TiTaNbIr9 (P4mm)

TiTaNbIr9 was built from TiTaNbCo9 (P4mm; itself made from TaCo3 by substitution) by replacing Co by Ir.

How was it computed?
Structure relaxed by PBE in the program VASP. Relaxed separately: the machine-learned potential MACE-MPA-0 and r2SCAN (VASP).

Computing times, on virtual CPUs of a shared server
Method | k-points | One run
PBE (VASP) | 9×9×3 | 3.8 min on 2 CPUs
r2SCAN (VASP) | 9×9×3 | 2.5 min on 8 CPUs
MACE-MPA-0 | n/a | under 1 s on 1 CPU
One run is the wall time to compute the 12-atom cell from scratch, at fixed geometry with those k-points, plus any analysis of its bands, orbitals and charges, which differs between methods.

The density of states is a broadened average over interpolated bands, and can be 20% or more from the value at the Fermi level itself.

Where are the atoms?
The crystal is tetragonal (P4mm). Its primitive cell in POSCAR format:
TiTaNbIr9
1.0
-3.9083 0 0
0 -3.9083 0
0 0 11.7152
Ti Ir Nb Ta
1 9 1 1
Direct
0 0 0.3335
0 0.5 0.1679
0.5 0.5 0.0004
0.5 0 0.1679
0 0.5 0.4985
0.5 0.5 0.3334
0.5 0 0.4985
0 0.5 0.8334
0.5 0.5 0.6662
0.5 0 0.8334
0 0 0.003
0 0 0.6639

What is known of its stability?
At 0 K, MACE-MPA-0 finds no imaginary vibration in a supercell of 48 atoms.

What does the calculation predict?
Property | Method and value
Formation energy (eV/atom) | PBE gives −0.684, MACE-MPA-0 gives −0.666
Volume per atom (Å³) | PBE gives 14.91, MACE-MPA-0 gives 14.99, r2SCAN gives 14.71
Bulk modulus (GPa) | MACE-MPA-0 gives 356
Density of states within 0.4 eV of E_F (states/eV per atom) | PBE gives 0.49, r2SCAN gives 0.43

It has no band gap in PBE, and the states at the Fermi level are mainly Ir d.